Relaxed structures from a DFT study of Sb on S's site in CdS (P63mc)

They can include metastable forms and reference structures, such as a clean host or a free molecule. Learned potentials proposed many of the starting structures, and made any amorphous part.

A periodic cell (Cd24S23Sb, charge -1), relaxed in r2SCAN+rVV10:
48
Lattice="8.2872 0 -6.7361 -4.1436 7.1769 -6.7361 4.1436 7.1769 6.7361" pbc="T T T"
Cd 4.169 4.847 -10.099
Cd 1.971 8.325 -10.044
S 4.159 4.78 -7.561
S 2.005 8.341 -7.491
S 6.251 8.329 -7.482
Cd 4.129 9.554 -6.837
Cd 2.067 5.943 -6.74
Cd 6.242 5.935 -6.679
Cd -0.061 9.543 -6.684
Cd 6.22 13.188 -6.681
S 4.152 9.564 -4.265
S 4.08 2.386 -4.236
Sb 8.294 2.395 -4.195
S -2.023 5.941 -4.236
S 2.142 5.967 -4.21
S 6.208 6.043 -4.157
S 0.081 9.556 -4.162
S 8.286 9.632 -4.203
S 6.174 13.101 -4.159
Cd 4.198 4.746 -3.361
Cd 0.057 4.794 -3.445
Cd 2.141 8.353 -3.38
Cd 6.217 8.433 -3.386
Cd 4.102 11.915 -3.385
Cd 8.324 4.906 -3.295
Cd -1.965 8.312 -3.294
S 2.082 1.173 -0.921
S -0.01 4.816 -0.933
S 10.321 8.344 -0.919
S 4.124 4.752 -0.823
S 2.068 8.36 -0.842
S 6.205 8.368 -0.846
S 4.125 11.948 -0.845
S -0.024 11.969 -0.829
S 8.283 4.827 -0.75
Cd -0.014 2.395 -0.128
Cd 2.041 5.951 -0.018
Cd 6.178 5.976 0.003
Cd 0.01 9.579 0.003
Cd 4.134 9.559 -0.026
Cd 8.302 9.55 -0.024
Cd 2.054 13.175 -0.024
S 6.182 5.946 2.533
S 2.107 6.057 2.503
S 4.153 9.58 2.498
Cd 6.197 8.34 3.303
Cd 2.067 8.427 3.307
Cd 4.096 4.77 3.367

A periodic cell (Cd24S23Sb, charge +1), relaxed in r2SCAN+rVV10:
48
Lattice="8.2872 0 -6.7361 -4.1436 7.1769 -6.7361 4.1436 7.1769 6.7361" pbc="T T T"
Cd 4.061 4.928 -10.137
S 4.139 4.769 -7.615
S 6.259 8.321 -7.465
S 2.129 8.394 -7.544
Cd 2.079 5.973 -6.805
Cd 6.217 5.907 -6.738
Cd 0.025 9.516 -6.678
Cd 6.257 13.146 -6.703
Cd 4.195 9.506 -6.638
S 4.151 2.446 -4.268
Sb 8.749 2.72 -4.328
S -2.107 5.965 -4.295
S 2.108 6.043 -4.275
S 6.045 6.105 -4.213
S 0.236 9.426 -4.165
S 8.234 9.684 -4.233
S 6.213 13.445 -4.183
S 4.196 9.69 -4.117
Cd 0.028 4.854 -3.592
Cd 2.139 1.19 -3.414
Cd -0.105 11.778 -3.361
Cd 4.139 12.122 -3.419
Cd 6.237 1.496 -3.285
Cd 4.051 4.788 -3.343
Cd 6.229 8.458 -3.325
Cd 10.375 8.908 -3.336
Cd -1.794 8.232 -3.239
Cd 2.274 8.33 -3.221
Cd 7.701 4.912 -2.87
S -0.096 4.79 -1.077
S 2.137 1.198 -0.919
S 10.335 8.31 -0.944
S 4.137 11.975 -0.878
S 4.117 4.728 -0.811
S 6.235 8.337 -0.812
S -0.023 11.931 -0.843
S 2.103 8.225 -0.687
S 8.224 4.805 -0.493
Cd -0.012 2.398 -0.272
Cd 4.155 9.579 -0.105
Cd 8.304 9.566 -0.056
Cd 2.052 13.178 -0.094
Cd 1.953 5.777 -0.018
Cd 0.053 9.541 -0.03
Cd 6.07 6.01 0.138
S 4.236 9.582 2.438
S 1.651 5.021 2.455
S 6.048 5.964 2.637

A periodic cell (Cd24S23Sb, charge +1, atomic moments summing to 1.1 μB), relaxed in r2SCAN+rVV10:
48
Lattice="8.2872 0 -6.7361 -4.1436 7.1769 -6.7361 4.1436 7.1769 6.7361" pbc="T T T"
Cd 4.157 4.788 -10.091
Cd 1.783 8.268 -9.944
S 4.147 4.788 -7.568
S 6.211 8.363 -7.599
S 2.079 8.357 -7.482
Cd 4.164 9.601 -6.756
Cd 2.073 5.934 -6.711
Cd 6.206 5.972 -6.727
Cd 6.234 13.184 -6.712
S 4.123 2.447 -4.246
Sb 8.298 2.408 -4.22
S -2.022 5.861 -4.238
S 2.069 5.988 -4.185
S 6.157 6.089 -4.208
S 0.055 9.603 -4.19
S 4.139 9.597 -4.228
S 8.274 9.593 -4.221
S 6.227 13.166 -4.182
Cd 0.055 4.726 -3.366
Cd 4.15 4.824 -3.355
Cd -1.815 8.173 -3.362
Cd 2.119 8.374 -3.362
Cd 4.134 11.959 -3.381
Cd 6.202 8.456 -3.348
Cd 8.195 5.001 -3.235
S 2.191 1.127 -0.932
S 10.335 8.359 -0.895
S 4.163 11.943 -0.854
S -0.011 4.758 -0.821
S 4.122 4.779 -0.831
S 2.054 8.365 -0.833
S 6.207 8.371 -0.824
S -0.015 11.966 -0.817
S 8.277 4.842 -0.735
Cd 0.076 2.284 -0.335
Cd 4.144 2.412 0.024
Cd 2.055 5.978 -0.008
Cd 6.161 5.992 0.019
Cd -0.01 9.574 -0.016
Cd 4.129 9.561 -0.025
Cd 8.285 9.568 -0.049
Cd 2.089 13.115 -0.037
S 2.045 5.972 2.529
S 6.201 5.956 2.541
S 4.147 9.536 2.516
Cd 2.047 8.374 3.294
Cd 6.226 8.351 3.271
Cd 4.116 4.816 3.396

A periodic cell (Cd24S23Sb, charge +3), relaxed in r2SCAN+rVV10:
48
Lattice="8.2872 0 -6.7361 -4.1436 7.1769 -6.7361 4.1436 7.1769 6.7361" pbc="T T T"
Cd 4.222 4.752 -10.09
Cd 2.458 8.022 -9.863
S 4.151 4.901 -7.587
S 6.214 8.346 -7.479
S 2.069 8.374 -7.476
Cd 6.263 5.919 -6.697
Cd 2.077 5.994 -6.656
Cd 4.14 9.544 -6.7
Cd 0 9.591 -6.702
Cd 8.241 9.597 -6.632
Cd 6.241 13.114 -6.573
Sb 6.6 2.724 -5.112
S 4.188 2.614 -4.44
S -2.105 6.022 -4.257
S 6.217 6.034 -4.172
S 0.037 9.625 -4.181
S 4.134 9.572 -4.19
S 2.097 6.103 -4.15
S 8.328 9.517 -4.074
S 6.2 12.96 -4.09
Cd 0.018 4.905 -3.506
Cd 2.445 1.028 -3.428
Cd 4.114 4.921 -3.293
Cd 6.152 8.411 -3.35
Cd 2.104 8.459 -3.25
Cd 0.064 11.965 -3.252
Cd 4.131 11.861 -3.197
Cd 8.339 5.357 -3.141
Cd -1.629 8.166 -3.146
Cd 0.091 2.353 -1.239
S 2.205 1.133 -0.91
S 0.018 4.825 -0.944
S 4.176 4.76 -0.812
S 8.355 4.765 -0.774
S 6.103 8.235 -0.825
S -0.025 11.962 -0.759
S 2.039 8.391 -0.697
S 4.176 11.919 -0.689
S 10.361 8.452 -0.422
Cd 7.997 9.689 -0.327
Cd 2.095 5.936 -0.09
Cd 2.07 13.127 -0.048
Cd 6.249 5.869 0.063
Cd 4.147 9.54 0.065
S 2.167 5.903 2.485
S 6.279 5.881 2.566
S 4.38 9.55 2.703
Cd 2.197 8.353 2.818

A periodic cell (Cd24S23Sb, atomic moments summing to 0.6 μB), relaxed in r2SCAN+rVV10:
48
Lattice="8.2872 0 -6.7361 -4.1436 7.1769 -6.7361 4.1436 7.1769 6.7361" pbc="T T T"
Cd 4.203 4.828 -10.105
Cd 1.894 8.308 -9.922
S 4.177 4.792 -7.574
S 6.271 8.339 -7.476
S 2.057 8.38 -7.441
Cd 4.192 9.585 -6.776
Cd 2.103 5.948 -6.729
Cd 6.258 5.934 -6.69
Cd -0.05 9.579 -6.68
S 4.17 2.428 -4.254
S -2.001 5.913 -4.267
Sb 8.323 2.393 -4.231
S 2.121 5.995 -4.206
S 6.18 6.081 -4.171
S 0.006 9.57 -4.159
S 4.142 9.614 -4.226
S 8.299 9.623 -4.212
S 6.247 13.183 -4.186
Cd 0.065 4.756 -3.448
Cd 4.174 4.8 -3.351
Cd 2.103 8.39 -3.383
Cd 6.217 8.466 -3.377
Cd 4.155 11.984 -3.399
Cd 8.218 4.932 -3.256
Cd -1.963 8.217 -3.258
S 10.351 8.355 -0.951
S 2.127 1.189 -0.946
S 0.002 4.811 -0.934
S 4.169 11.976 -0.864
S 4.136 4.775 -0.821
S 2.087 8.371 -0.846
S 6.232 8.381 -0.843
S 0.005 11.982 -0.836
S 8.298 4.838 -0.737
Cd 0.015 2.381 -0.193
Cd 4.156 9.584 -0.054
Cd 8.329 9.56 -0.065
Cd 2.09 13.186 -0.059
Cd 2.044 5.967 -0.031
Cd 6.182 5.995 0.006
Cd 10.394 6.029 0.012
Cd 0.041 9.595 -0.005
S 2.055 5.973 2.505
S 6.206 5.971 2.532
S 4.171 9.545 2.476
Cd 2.073 8.373 3.263
Cd 6.251 8.375 3.271
Cd 4.12 4.798 3.369

A periodic cell (Cd24S23Sb, charge +2, atomic moments summing to 0.5 μB), relaxed in r2SCAN+rVV10:
48
Lattice="8.2872 0 -6.7361 -4.1436 7.1769 -6.7361 4.1436 7.1769 6.7361" pbc="T T T"
Cd 4.147 4.847 -10.089
Cd 1.778 8.283 -9.961
S 4.144 4.766 -7.58
S 2.121 8.393 -7.541
S 6.269 8.341 -7.409
Cd 2.091 5.97 -6.765
Cd 6.215 5.914 -6.736
Cd 0.02 9.536 -6.684
Cd 4.194 9.547 -6.707
Cd 6.286 13.133 -6.718
S 4.155 2.439 -4.271
Sb 8.807 2.825 -4.329
S -2.126 6.024 -4.293
S 2.149 5.997 -4.247
S 6.087 6.083 -4.214
S 0.179 9.422 -4.173
S 8.241 9.624 -4.21
S 4.135 9.661 -4.184
S 6.234 13.222 -4.202
Cd 0.011 4.874 -3.631
Cd 2.1 1.237 -3.379
Cd 6.162 8.474 -3.358
Cd 4.108 12.04 -3.39
Cd 4.117 4.769 -3.3
Cd 2.232 8.305 -3.258
Cd 0.012 11.78 -3.342
Cd -1.787 8.225 -3.138
Cd 7.987 5.363 -2.899
S -0.105 4.833 -1.106
S 2.088 1.25 -0.866
S 10.324 8.302 -0.921
S 4.142 12 -0.857
S 4.138 4.741 -0.787
S 6.219 8.343 -0.845
S 0.005 11.938 -0.844
S 2.101 8.277 -0.727
S 8.241 4.839 -0.555
Cd -0.075 2.463 -0.289
Cd 1.965 5.839 -0.136
Cd 4.16 9.593 -0.113
Cd 8.277 9.553 -0.069
Cd 2.06 13.207 -0.094
Cd 0.071 9.568 0.001
Cd 6.088 6.03 0.135
S 1.772 5.005 2.358
S 4.219 9.597 2.429
S 6.098 6.008 2.634
Cd 2.105 8.875 3.413

A periodic cell (Cd24S23Sb, charge +2, atomic moments summing to 1.6 μB), relaxed in r2SCAN+rVV10:
48
Lattice="8.2872 0 -6.7361 -4.1436 7.1769 -6.7361 4.1436 7.1769 6.7361" pbc="T T T"
Cd 4.166 4.773 -10.076
Cd 1.755 8.192 -9.98
S 4.149 4.786 -7.562
S 2.073 8.357 -7.529
S 6.234 8.385 -7.527
Cd 2.081 5.944 -6.718
Cd 6.197 5.973 -6.741
Cd 4.144 9.572 -6.748
Cd 6.24 13.148 -6.737
S 4.133 2.437 -4.237
Sb 8.306 2.397 -4.242
S -2.067 5.958 -4.233
S 2.09 6.008 -4.197
S 6.192 6.017 -4.216
S 0.066 9.621 -4.214
S 4.156 9.59 -4.233
S 8.287 9.577 -4.193
S 6.237 13.119 -4.212
Cd 0.038 4.787 -3.426
Cd 2.13 8.386 -3.363
Cd 6.204 8.423 -3.363
Cd 4.144 11.942 -3.357
Cd 4.14 4.81 -3.346
Cd 0.054 11.993 -3.332
Cd 8.319 5.21 -3.244
Cd -1.7 8.195 -3.235
S 2.129 1.177 -0.862
S 0.001 4.842 -0.868
S 10.316 8.346 -0.873
S 4.152 4.786 -0.834
S 8.286 4.795 -0.803
S 2.069 8.395 -0.842
S 6.209 8.363 -0.842
S 0.007 11.969 -0.822
S 4.165 11.954 -0.836
Cd 0.003 2.394 -0.472
Cd 2.097 6.009 -0.055
Cd 4.153 2.423 -0.002
Cd 6.193 5.993 0.011
Cd 0.033 9.598 0.023
Cd 4.149 9.564 -0.017
Cd 8.26 9.572 -0.041
Cd 2.095 13.133 -0.039
S 2.151 5.994 2.487
S 6.252 5.985 2.533
S 4.162 9.572 2.53
Cd 2.076 8.395 3.306
Cd 6.224 8.366 3.318

A periodic cell (Cd24S23Sb, charge +2, atomic moments summing to 0.5 μB), relaxed in r2SCAN+rVV10:
48
Lattice="8.2872 0 -6.7361 -4.1436 7.1769 -6.7361 4.1436 7.1769 6.7361" pbc="T T T"
Cd 4.036 4.88 -10.12
S 4.118 4.778 -7.607
S 6.207 8.367 -7.56
S 2.144 8.38 -7.532
Cd 2.061 5.964 -6.765
Cd 6.169 5.955 -6.762
Cd 0.051 9.54 -6.719
Cd 6.25 13.162 -6.702
Cd 4.168 9.548 -6.631
Sb 8.772 2.817 -4.362
S 4.188 2.473 -4.264
S -2.126 5.918 -4.291
S 2.058 6.034 -4.237
S 6.036 6.128 -4.238
S 0.198 9.465 -4.197
S 8.209 9.642 -4.229
S 6.216 13.407 -4.186
S 4.162 9.69 -4.121
Cd 0.011 4.801 -3.528
Cd 4.145 12.113 -3.399
Cd 6.194 1.412 -3.258
Cd 4.048 4.817 -3.35
Cd -1.68 8.125 -3.274
Cd 6.182 8.469 -3.295
Cd 10.337 8.876 -3.3
Cd -0.059 11.81 -3.327
Cd 2.241 8.337 -3.228
Cd 7.723 5.026 -2.874
S 2.224 1.13 -0.957
S -0.106 4.773 -0.986
S 10.371 8.35 -0.878
S 4.151 11.95 -0.868
S 4.121 4.744 -0.823
S 6.233 8.347 -0.79
S -0.039 11.931 -0.824
S 2.074 8.251 -0.696
S 8.227 4.829 -0.512
Cd 0.124 2.331 -0.425
Cd 4.143 9.566 -0.075
Cd 2.064 13.122 -0.097
Cd 1.981 5.815 -0.04
Cd 0.016 9.539 -0.024
Cd 8.297 9.583 -0.049
Cd 6.07 6.015 0.133
S 1.678 5.051 2.461
S 4.208 9.548 2.475
S 6.071 5.963 2.628
Cd 6.312 8.37 3.267

A periodic cell (Cd24S23Sb, charge +2, atomic moments summing to 0.5 μB), relaxed in r2SCAN+rVV10:
48
Lattice="8.2872 0 -6.7361 -4.1436 7.1769 -6.7361 4.1436 7.1769 6.7361" pbc="T T T"
Cd 1.941 8.252 -9.94
Sb 4.74 9.255 -9.902
S 5.889 8.558 -7.787
S 4.097 4.807 -7.599
S 2.057 8.401 -7.454
Cd 6.115 6.065 -6.859
Cd 8.122 9.616 -6.829
Cd 4.099 2.454 -6.683
Cd 2.06 5.99 -6.692
Cd 3.991 9.744 -6.477
Cd -1.636 7.949 -4.576
S -1.985 5.533 -4.433
S 6.318 5.975 -4.313
S 8.214 9.536 -4.301
S 0.2 9.6 -4.303
S 2.154 5.999 -4.183
S 6.28 13.175 -4.201
S 4.221 2.429 -4.14
S 4.208 9.523 -4.035
Cd 10.279 8.361 -3.471
Cd 0.159 4.714 -3.425
Cd 4.257 4.859 -3.392
Cd 4.233 11.937 -3.368
Cd 8.296 11.899 -3.382
Cd 2.195 1.148 -3.321
Cd 2.131 8.343 -3.257
Cd 6.279 8.291 -3.28
Cd 8.274 4.877 -3.151
S -0.059 4.888 -0.881
S 4.117 4.954 -0.866
S 10.261 8.421 -0.89
S -0.178 11.972 -0.927
S 1.966 8.442 -0.753
S 6.183 8.439 -0.765
S 4.209 11.93 -0.847
S 2.115 1.162 -0.674
Cd -0.027 2.425 -0.696
S 8.177 4.926 -0.625
Cd 2.011 12.914 -0.256
Cd 4.201 2.604 -0.113
Cd 2.009 6.035 -0.005
Cd 10.313 6.078 0.023
Cd 4.089 9.577 0.075
Cd 6.117 6.117 0.167
S 2.007 5.95 2.515
S 4.213 9.448 2.645
S 6.246 5.94 2.677
Cd 4.08 4.789 3.295

A periodic cell (Cd48S47Sb, charge -1), relaxed in r2SCAN+rVV10:
96
Lattice="0 0 13.4722 12.4308 7.1769 0 0 14.3539 0" pbc="T T T"
Cd 4.096 2.365 0.014
Cd 2.017 5.966 0.016
Cd 6.198 5.98 0.015
Cd 10.351 6.044 0.01
Cd 8.326 9.543 0.014
Cd 10.41 13.143 0.011
Cd 2.079 13.219 0.013
Cd 6.23 13.155 0.018
Cd 12.427 16.771 0.017
Sb 0.016 2.408 2.512
S 2.088 6.087 2.543
S 8.201 9.539 2.543
S 4.151 9.577 2.527
S 2.159 13.101 2.54
S 10.348 13.271 2.542
S 4.24 16.717 2.544
S 8.292 16.762 2.522
S 10.289 20.286 2.542
S 6.17 5.961 2.551
S 0.004 9.634 2.552
S 6.272 13.14 2.553
Cd 4.073 4.75 3.338
Cd 8.371 11.926 3.336
Cd 0.006 12.058 3.336
Cd 8.226 4.768 3.389
Cd 0 4.914 3.432
Cd 6.159 8.337 3.392
Cd 10.268 8.329 3.427
Cd 2.07 8.457 3.388
Cd 4.223 11.939 3.391
Cd 2.176 15.494 3.427
Cd 6.284 15.519 3.388
Cd 10.369 15.64 3.391
S 4.138 4.79 5.886
S 8.266 4.78 5.927
S 2.069 8.408 5.928
S 6.193 8.366 5.931
S 4.165 11.956 5.93
S 8.291 11.967 5.884
S 6.236 15.544 5.926
S 10.356 15.583 5.928
S 12.428 19.151 5.884
S 10.303 8.348 5.988
S 12.428 12.036 5.992
S 2.127 15.523 5.989
Cd 0.001 2.401 6.59
Cd 4.177 2.416 6.744
Cd 2.103 6.012 6.749
Cd 8.253 9.593 6.746
Cd 2.072 13.126 6.749
Cd 10.324 13.188 6.747
Cd 10.355 20.305 6.746
Cd 6.198 5.976 6.755
Cd 4.142 9.576 6.775
Cd 6.233 13.154 6.753
Cd 8.284 16.753 6.778
Cd 12.428 16.774 6.753
S 0.003 2.399 9.169
S 4.181 2.424 9.272
S 2.111 6.008 9.275
S 6.213 5.987 9.29
S 0.002 9.582 9.289
S 4.144 9.576 9.308
S 8.253 9.599 9.271
S 2.073 13.122 9.274
S 6.223 13.162 9.289
S 10.322 13.184 9.276
S 8.289 16.753 9.305
S 10.365 20.299 9.274
Cd 0.001 4.799 9.967
Cd 10.354 8.376 9.963
Cd 2.081 15.553 9.967
Cd 8.282 4.795 10.128
Cd 2.066 8.387 10.133
Cd 6.214 8.373 10.13
Cd 4.156 11.971 10.131
Cd 6.217 15.55 10.13
Cd 10.368 15.562 10.131
Cd 4.147 4.793 10.155
Cd 0.003 11.967 10.155
Cd 8.288 11.969 10.154
S 10.318 8.36 12.49
S 12.429 12.006 12.495
S 2.103 15.536 12.495
S 4.118 4.78 12.68
S 8.28 4.801 12.654
S 2.06 8.382 12.659
S 6.215 8.373 12.657
S 0 11.996 12.679
S 4.149 11.975 12.658
S 8.309 11.954 12.679
S 6.21 15.548 12.656
S 10.365 15.56 12.656
Cd 12.424 9.572 13.3
Cd 4.14 9.577 13.463
Cd 8.283 16.755 13.459

A periodic cell (Cd48S47Sb, charge +1, atomic moments summing to 1.1 μB), relaxed in r2SCAN+rVV10:
96
Lattice="0 0 13.4722 12.4308 7.1769 0 0 14.3539 0" pbc="T T T"
Cd 0.019 9.567 0
Sb -0.001 2.392 2.471
S 2.015 5.946 2.542
S 6.206 5.98 2.532
S 10.375 6.031 2.517
S 4.126 9.538 2.498
S 0.007 9.578 2.534
S 8.234 9.597 2.506
S 2.096 13.077 2.476
S 6.211 13.169 2.517
S 10.323 13.21 2.522
S 4.211 16.782 2.488
S 8.316 16.777 2.499
Cd 8.29 4.804 3.341
Cd 6.282 15.558 3.341
Cd 4.121 4.815 3.364
Cd 2.064 8.362 3.352
Cd 6.178 8.363 3.369
Cd 4.191 11.904 3.353
Cd 8.279 11.983 3.362
Cd 2.397 15.359 3.396
Cd 10.362 15.602 3.38
Cd 12.419 19.146 3.359
Cd 10.089 8.307 3.551
Cd 12.336 12.17 3.581
S 2.071 1.206 5.875
S 4.151 4.804 5.887
S 8.295 4.797 5.873
S 2.08 8.385 5.884
S 6.218 8.38 5.894
S 0.001 11.964 5.879
S 4.162 11.969 5.878
S 8.304 11.971 5.889
S 6.232 15.557 5.867
S 10.362 15.569 5.905
S 10.333 8.368 6.02
S 0.001 4.844 6.054
Cd 0.002 2.412 6.728
Cd 4.17 2.411 6.679
Cd 6.232 5.983 6.73
Cd 0.014 9.571 6.731
Cd 4.145 9.581 6.727
Cd 2.076 13.144 6.691
Cd 6.231 13.17 6.713
Cd 8.286 16.768 6.728
Cd 2.126 6.024 6.776
Cd 8.244 9.607 6.772
Cd 10.316 13.207 6.791
Cd 10.366 20.294 6.754
S 2.09 13.112 9.209
S 6.231 13.155 9.241
S 4.197 16.769 9.203
S 0.036 2.384 9.254
S 2.094 5.985 9.293
S 6.231 5.969 9.258
S 4.163 9.545 9.256
S 0.024 9.561 9.259
S 8.289 9.582 9.29
S 10.35 13.164 9.307
S 8.306 16.746 9.253
S 10.377 20.303 9.275
Cd 2.147 15.518 9.94
Cd 10.375 8.359 10.008
Cd 0.004 4.792 10.056
Cd 4.162 4.783 10.106
Cd 2.09 8.378 10.115
Cd 6.229 8.353 10.101
Cd 0.024 11.949 10.102
Cd 4.172 11.94 10.059
Cd 8.278 11.964 10.131
Cd 6.233 15.544 10.075
Cd 10.378 15.571 10.102
Cd 8.293 19.128 10.104
S 2.22 15.461 12.469
S 0.011 4.737 12.602
S 4.14 4.787 12.642
S 6.245 8.345 12.63
S 10.366 8.357 12.556
S 4.184 11.92 12.595
S 0.002 11.956 12.635
S 6.253 15.531 12.607
S 10.399 15.525 12.637
S 8.292 19.122 12.638
S 2.078 8.349 12.65
S 8.307 11.954 12.659
Cd 0.129 2.266 13.17
Cd 10.353 5.99 13.429
Cd 4.169 9.537 13.425
Cd 8.317 9.552 13.423
Cd 2.11 13.117 13.395
Cd 10.399 13.13 13.447
Cd 4.182 16.741 13.412
Cd 8.323 16.719 13.431
Cd 2.051 5.957 13.465
Cd 6.222 5.963 13.47
Cd 6.221 13.147 13.451

A periodic cell (Cd48S47Sb, charge +3), relaxed in r2SCAN+rVV10:
96
Lattice="0 0 13.4722 12.4308 7.1769 0 0 14.3539 0" pbc="T T T"
Cd 6.259 5.923 0.003
Cd 10.387 13.166 0.014
Cd 10.39 20.268 0.126
Sb 10.693 9.894 1.692
S 8.275 9.764 2.322
S 4.122 2.438 2.494
S 2.118 5.964 2.457
S 6.264 5.964 2.523
S 0.095 9.478 2.499
S 4.303 9.559 2.482
S 2.029 13.117 2.495
S 6.144 13.228 2.478
S 8.287 16.738 2.462
S 10.326 13.23 2.559
S 10.384 20.141 2.636
Cd 2.232 8.377 3.291
Cd 4.14 11.931 3.303
Cd 6.23 15.606 3.314
Cd 10.364 15.667 3.342
Cd 4.179 4.817 3.37
Cd 6.307 8.308 3.38
Cd 0.054 11.804 3.415
Cd 8.184 12.124 3.381
Cd 8.251 19.052 3.42
Cd 0.031 5.373 3.598
Cd 2.509 15.278 3.553
Cd 10.722 8.01 3.692
S 2.095 8.373 5.82
S 4.154 11.969 5.826
S 6.232 15.552 5.84
S 4.156 4.789 5.875
S 6.262 8.374 5.88
S 0.027 11.946 5.927
S 8.288 11.962 5.879
S 10.38 15.588 5.862
S 8.291 19.111 5.929
S 0.018 4.784 5.989
S 2.08 15.547 5.972
S 10.4 8.319 6.13
Cd 2.14 6.027 6.732
Cd 6.226 5.971 6.704
Cd 0.036 9.544 6.733
Cd 4.155 9.578 6.656
Cd 8.272 9.606 6.749
Cd 2.104 13.107 6.746
Cd 6.204 13.172 6.686
Cd 10.325 13.217 6.677
Cd 8.289 16.715 6.746
Cd 4.21 16.767 6.707
Cd 0.046 2.406 6.833
Cd 10.367 20.195 6.815
S 4.215 2.432 9.225
S 6.256 5.948 9.226
S 2.175 6.034 9.243
S 4.181 9.593 9.185
S 6.203 13.202 9.212
S 10.353 13.214 9.194
S 0.032 9.561 9.256
S 8.263 9.633 9.311
S 2.098 13.093 9.259
S 8.336 16.755 9.267
S 10.397 20.309 9.354
S 0.099 2.437 9.459
Cd 10.352 8.389 9.649
Cd 0.038 5.01 9.984
Cd 6.184 8.32 9.995
Cd 8.286 12.077 10.032
Cd 2.295 15.44 10.025
Cd 4.194 4.793 10.11
Cd 2.134 8.426 10.072
Cd 0.044 11.919 10.128
Cd 4.202 11.943 10.09
Cd 6.267 15.572 10.08
Cd 10.398 15.574 10.113
Cd 8.29 19.124 10.115
Cd 0.069 2.418 12.27
S 0.021 4.88 12.538
S 6.115 8.269 12.531
S 4.168 4.791 12.632
S 2.066 8.404 12.601
S 4.186 11.953 12.615
S 8.298 12.081 12.567
S 2.14 15.482 12.585
S 10.371 15.542 12.637
S 6.215 15.601 12.603
S 8.347 19.17 12.64
S 12.425 19.149 12.653
S 10.358 8.462 13.094
Cd 7.973 9.712 13.161
Cd 4.142 2.411 13.426
Cd 2.114 6.019 13.379
Cd 4.132 9.566 13.425
Cd 2.097 13.097 13.422
Cd 6.209 13.228 13.425
Cd 12.425 16.749 13.444
Cd 8.303 16.762 13.404

A periodic cell (Cd48S47Sb, atomic moments summing to 0.5 μB), relaxed in r2SCAN+rVV10:
96
Lattice="0 0 13.4722 12.4308 7.1769 0 0 14.3539 0" pbc="T T T"
Cd 2.037 5.978 0.025
Cd 6.196 5.968 0.015
Cd 8.338 9.538 0.004
Cd 0 9.573 0.013
Cd 6.215 13.155 0.013
Cd 4.12 16.717 0.004
S 6.156 5.944 2.548
S 10.317 5.975 2.537
S 4.167 9.519 2.523
S 8.293 9.532 2.549
Sb 12.41 9.567 2.505
S 2.142 12.978 2.499
S 6.222 13.147 2.545
S 10.247 13.31 2.489
S 4.103 16.691 2.544
S 8.241 16.78 2.509
S 12.424 16.756 2.544
S 2.017 6.001 2.551
Cd 4.064 4.739 3.342
Cd 8.307 11.937 3.334
Cd 12.405 19.162 3.339
Cd 8.241 4.79 3.373
Cd 6.216 8.326 3.375
Cd 2.071 8.397 3.366
Cd 4.234 11.869 3.407
Cd 12.262 12.148 3.397
Cd 2.145 15.295 3.41
Cd 6.215 15.544 3.355
Cd 10.317 15.669 3.395
Cd 10.233 8.272 3.608
S 4.152 4.793 5.878
S 8.283 4.791 5.909
S 2.084 8.402 5.901
S 6.218 8.366 5.912
S 4.17 11.948 5.93
S 0.001 11.969 5.88
S 8.293 11.963 5.875
S 12.421 12.022 5.937
S 2.107 15.526 5.938
S 6.236 15.55 5.891
S 10.36 15.583 5.919
S 10.311 8.343 6.098
Cd 0.013 2.415 6.637
Cd 4.181 2.413 6.713
Cd 2.103 6.01 6.712
Cd 0.015 9.585 6.739
Cd 2.077 13.12 6.742
Cd 6.237 13.167 6.736
Cd 10.323 13.188 6.743
Cd 6.213 5.979 6.753
Cd 4.159 9.557 6.765
Cd 8.233 9.612 6.788
Cd 8.282 16.762 6.756
Cd 10.366 20.264 6.794
S 0.024 2.406 9.2
S 4.187 2.417 9.245
S 2.117 6.007 9.242
S 6.211 5.977 9.287
S 0.018 9.576 9.273
S 4.157 9.557 9.298
S 8.27 9.587 9.311
S 2.08 13.111 9.265
S 6.227 13.165 9.271
S 10.322 13.183 9.268
S 8.286 16.757 9.285
S 10.37 20.308 9.319
Cd 0.012 4.821 9.946
Cd 2.107 15.538 9.946
Cd 10.38 8.385 10.008
Cd 4.141 4.785 10.144
Cd 8.275 4.788 10.131
Cd 2.076 8.377 10.131
Cd 6.218 8.357 10.139
Cd 4.172 11.953 10.106
Cd 6.222 15.547 10.122
Cd 10.372 15.576 10.099
Cd 0.013 11.95 10.156
Cd 8.28 11.973 10.153
S 0.006 4.866 12.486
S 2.142 15.507 12.484
S 10.405 8.407 12.566
S 4.159 11.956 12.636
S 10.364 15.572 12.627
S 4.117 4.772 12.672
S 8.288 4.811 12.661
S 2.074 8.379 12.66
S 6.238 8.362 12.671
S 8.289 11.947 12.677
S 6.219 15.547 12.652
S 12.422 19.151 12.679
Cd 0.118 2.458 13.245
Cd 2.083 13.178 13.444
Cd 10.383 13.159 13.427
Cd 8.293 16.757 13.445
Cd 10.357 6.047 13.46
Cd 4.156 9.571 13.457
